Relaxed structures: In2GaAlP4

Films of In2GaAlP4 with (010) faces were cut to different thicknesses. Each has the bulk's composition, and bare surfaces. Indices refer to the conventional cell of the ordered crystal (Cm). On the hexagonal axes of the simpler crystal in which Al and Ga aren't told apart, (010) is of the type {11-20}. The in-plane lattice was held at the bulk's, and all atoms relaxed.

In2GaAlP4 (Cm), relaxed in PBEsol (Quantum ESPRESSO):
{"group": "Cm", "cell": {"a": 14.871, "b": 3.993, "c": 6.908, "beta": 117.66}, "sites": [["Al", "2a", 0.2508, 0.5, 0.0837], ["Ga", "2a", 0.25, 0, 0.5835], ["In", "2a", 0.4984, 0.5, 0.6659], ["In", "2a", 0.499, 0, 0.1652], ["P", "2a", 0.0709, 0, 0.4046], ["P", "2a", 0.0716, 0.5, 0.9045], ["P", "2a", 0.3055, 0.5, 0.4724], ["P", "2a", 0.3058, 0, 0.9723]]}

The (010) surface of In2GaAlP4 (Cm), 4.0 Å film, relaxed in PBEsol (Quantum ESPRESSO):
16
Lattice="13.1714 0.0006 0 -0.0022 6.9082 0 0 0 14.9978" pbc="T T F"
P 1.056 1.089 6.178
P 7.635 1.096 6.201
P 4.149 5.813 6.431
P 10.714 5.827 6.41
Ga 9.73 0.872 7.144
Al 3.142 0.86 7.155
In 6.501 6.038 7.216
In 13.07 6.042 7.191
In 6.485 2.588 7.807
In 13.088 2.584 7.782
Al 9.727 4.314 7.842
Ga 3.143 4.325 7.854
P 4.129 2.372 8.587
P 10.736 2.359 8.567
P 1.049 4.55 8.797
P 7.64 4.543 8.82

The (010) surface of In2GaAlP4 (Cm), 6.0 Å film, relaxed in PBEsol (Quantum ESPRESSO):
24
Lattice="13.1714 0.0006 0 -0.0022 6.9082 0 0 0 16.9956" pbc="T T F"
P 0.986 1.326 6.217
P 7.579 1.332 6.226
P 4.031 5.617 6.393
P 10.613 5.643 6.395
In 6.447 6.094 6.772
In 13.037 6.09 6.776
Al 3.115 0.777 6.934
Ga 9.704 0.793 6.935
In 0.16 2.21 8.498
In 6.739 2.225 8.498
P 4.121 2.286 8.498
P 10.717 2.3 8.498
P 1.017 4.606 8.498
P 7.602 4.619 8.498
Ga 3.422 4.655 8.498
Al 10.015 4.66 8.498
Al 3.115 0.777 10.062
Ga 9.704 0.793 10.06
In 6.447 6.094 10.224
In 13.037 6.09 10.219
P 4.031 5.617 10.602
P 10.613 5.643 10.601
P 0.986 1.326 10.778
P 7.579 1.332 10.77

The (010) surface of In2GaAlP4 (Cm), 8.0 Å film, relaxed in PBEsol (Quantum ESPRESSO):
32
Lattice="13.1714 0.0006 0 -0.0022 6.9082 0 0 0 18.9935" pbc="T T F"
P 0.984 1.281 6.156
P 7.571 1.274 6.165
P 10.613 5.682 6.436
P 4.02 5.66 6.47
In 6.424 6.109 6.908
In 13.02 6.114 6.901
Ga 9.655 0.793 7.022
Al 3.054 0.781 7.056
In 0.084 2.261 8.321
In 6.67 2.267 8.324
Al 9.978 4.623 8.449
P 4.1 2.3 8.528
P 10.687 2.301 8.504
P 0.993 4.604 8.541
Ga 3.379 4.613 8.481
P 7.588 4.607 8.539
P 1.004 1.152 10.454
Al 3.393 1.169 10.545
P 7.58 1.15 10.453
Ga 9.966 1.159 10.513
P 4.1 5.755 10.489
P 10.685 5.755 10.466
In 0.083 5.721 10.67
In 6.669 5.715 10.673
Al 9.639 4.235 11.937
Ga 3.068 4.247 11.971
In 6.435 2.659 12.092
In 13.011 2.655 12.086
P 10.607 2.206 12.523
P 4.029 2.228 12.557
P 0.984 4.728 12.828
P 7.568 4.736 12.837

The (010) surface of In2GaAlP4 (Cm), 10.0 Å film, relaxed in PBEsol (Quantum ESPRESSO):
40
Lattice="13.1714 0.0006 0 -0.0022 6.9082 0 0 0 20.9913" pbc="T T F"
P 0.965 1.316 6.177
P 7.562 1.31 6.188
P 3.995 5.66 6.473
P 10.59 5.679 6.463
In 6.403 6.131 6.839
In 13.002 6.13 6.842
Ga 9.633 0.789 7.047
Al 3.033 0.781 7.057
In 0.071 2.247 8.375
In 6.659 2.258 8.376
P 0.992 4.588 8.437
P 7.581 4.597 8.43
P 4.089 2.305 8.528
P 10.675 2.305 8.535
Ga 3.37 4.618 8.5
Al 9.964 4.625 8.487
Al 3.369 1.135 10.496
Ga 9.939 1.132 10.496
P 0.985 1.163 10.496
P 7.558 1.167 10.496
In 0.054 5.719 10.496
P 4.083 5.729 10.496
In 6.645 5.715 10.496
P 10.664 5.736 10.496
P 4.089 2.305 12.463
P 10.675 2.305 12.457
Ga 3.37 4.618 12.492
Al 9.964 4.625 12.504
In 0.071 2.247 12.616
In 6.659 2.258 12.615
P 0.992 4.588 12.554
P 7.581 4.597 12.561
Al 3.033 0.781 13.935
Ga 9.633 0.789 13.944
In 13.002 6.13 14.15
In 6.403 6.131 14.152
P 3.995 5.66 14.518
P 10.59 5.679 14.528
P 0.965 1.316 14.814
P 7.562 1.31 14.803
